Relaxed structures: YVO4

In YVO4, one V atom in 6 was replaced by Ge, Nb or Sn. All runs used one cell of 36 atoms, in which the atoms and the lattice relaxed.

Ge substituting for V in YVO4 (I41/amd), 1 in 6, spin-polarized, relaxed in r2SCAN (VASP):
{"group": "I-4m2", "cell": {"a": 7.13, "c": 18.958}, "sites": [["Ge", "2a", 0, 0, 0], ["O", "8i", 0, 0.1841, 0.3915], ["O", "8i", 0, 0.1852, 0.7239], ["O", "8i", 0, 0.1855, 0.0606], ["O", "8i", 0, 0.3152, 0.1926], ["O", "8i", 0, 0.3154, 0.5256], ["O", "8i", 0, 0.3157, 0.8588], ["V", "2c", 0, 0.5, 0.25], ["V", "4e", 0, 0, 0.3336], ["V", "4f", 0, 0.5, 0.5832], ["Y", "2b", 0, 0, 0.5], ["Y", "2d", 0, 0.5, 0.75], ["Y", "4e", 0, 0, 0.1668], ["Y", "4f", 0, 0.5, 0.0835]]}

Ge substituting for V in YVO4 (I41/amd), 1 in 6, spin-polarized, relaxed in PBEsol (VASP):
{"group": "I-4m2", "cell": {"a": 7.106, "c": 18.819}, "sites": [["Ge", "2a", 0, 0, 0], ["O", "8i", 0, 0.1844, 0.392], ["O", "8i", 0, 0.1858, 0.7242], ["O", "8i", 0, 0.186, 0.0614], ["O", "8i", 0, 0.3147, 0.1923], ["O", "8i", 0, 0.3149, 0.5253], ["O", "8i", 0, 0.3154, 0.8584], ["V", "2c", 0, 0.5, 0.25], ["V", "4e", 0, 0, 0.3337], ["V", "4f", 0, 0.5, 0.5833], ["Y", "2b", 0, 0, 0.5], ["Y", "2d", 0, 0.5, 0.75], ["Y", "4e", 0, 0, 0.1666], ["Y", "4f", 0, 0.5, 0.0835]]}

Nb substituting for V in YVO4 (I41/amd), 1 in 6, relaxed in r2SCAN (VASP):
{"group": "I-4m2", "cell": {"a": 7.151, "c": 19.08}, "sites": [["Nb", "2a", 0, 0, 0], ["O", "8i", 0, 0.1834, 0.3914], ["O", "8i", 0, 0.1845, 0.7238], ["O", "8i", 0, 0.1922, 0.0637], ["O", "8i", 0, 0.3151, 0.1934], ["O", "8i", 0, 0.3155, 0.859], ["O", "8i", 0, 0.3159, 0.5258], ["V", "2c", 0, 0.5, 0.25], ["V", "4e", 0, 0, 0.3339], ["V", "4f", 0, 0.5, 0.5834], ["Y", "2b", 0, 0, 0.5], ["Y", "2d", 0, 0.5, 0.75], ["Y", "4e", 0, 0, 0.1696], ["Y", "4f", 0, 0.5, 0.0857]]}

Nb substituting for V in YVO4 (I41/amd), 1 in 6, relaxed in PBEsol (VASP):
{"group": "I-4m2", "cell": {"a": 7.128, "c": 18.925}, "sites": [["Nb", "2a", 0, 0, 0], ["O", "8i", 0, 0.1839, 0.3918], ["O", "8i", 0, 0.185, 0.7241], ["O", "8i", 0, 0.1925, 0.0641], ["O", "8i", 0, 0.3147, 0.193], ["O", "8i", 0, 0.3151, 0.8586], ["O", "8i", 0, 0.3155, 0.5254], ["V", "2c", 0, 0.5, 0.25], ["V", "4e", 0, 0, 0.334], ["V", "4f", 0, 0.5, 0.5834], ["Y", "2b", 0, 0, 0.5], ["Y", "2d", 0, 0.5, 0.75], ["Y", "4e", 0, 0, 0.1697], ["Y", "4f", 0, 0.5, 0.0857]]}

Sn substituting for V in YVO4 (I41/amd), 1 in 6, spin-polarized, relaxed in r2SCAN (VASP):
{"group": "I-4m2", "cell": {"a": 7.156, "c": 19.219}, "sites": [["O", "8i", 0, 0.1827, 0.3915], ["O", "8i", 0, 0.1853, 0.723], ["O", "8i", 0, 0.194, 0.0697], ["O", "8i", 0, 0.3144, 0.1945], ["O", "8i", 0, 0.3159, 0.5259], ["O", "8i", 0, 0.3166, 0.8592], ["Sn", "2a", 0, 0, 0], ["V", "2c", 0, 0.5, 0.25], ["V", "4e", 0, 0, 0.3341], ["V", "4f", 0, 0.5, 0.5832], ["Y", "2b", 0, 0, 0.5], ["Y", "2d", 0, 0.5, 0.75], ["Y", "4e", 0, 0, 0.1694], ["Y", "4f", 0, 0.5, 0.0865]]}

Sn substituting for V in YVO4 (I41/amd), 1 in 6, spin-polarized, relaxed in PBEsol (VASP):
{"group": "I-4m2", "cell": {"a": 7.133, "c": 19.073}, "sites": [["O", "8i", 0, 0.1831, 0.392], ["O", "8i", 0, 0.1858, 0.7232], ["O", "8i", 0, 0.1943, 0.0705], ["O", "8i", 0, 0.3139, 0.1942], ["O", "8i", 0, 0.3155, 0.5256], ["O", "8i", 0, 0.3164, 0.8586], ["Sn", "2a", 0, 0, 0], ["V", "2c", 0, 0.5, 0.25], ["V", "4e", 0, 0, 0.3342], ["V", "4f", 0, 0.5, 0.5833], ["Y", "2b", 0, 0, 0.5], ["Y", "2d", 0, 0.5, 0.75], ["Y", "4e", 0, 0, 0.1695], ["Y", "4f", 0, 0.5, 0.086]]}
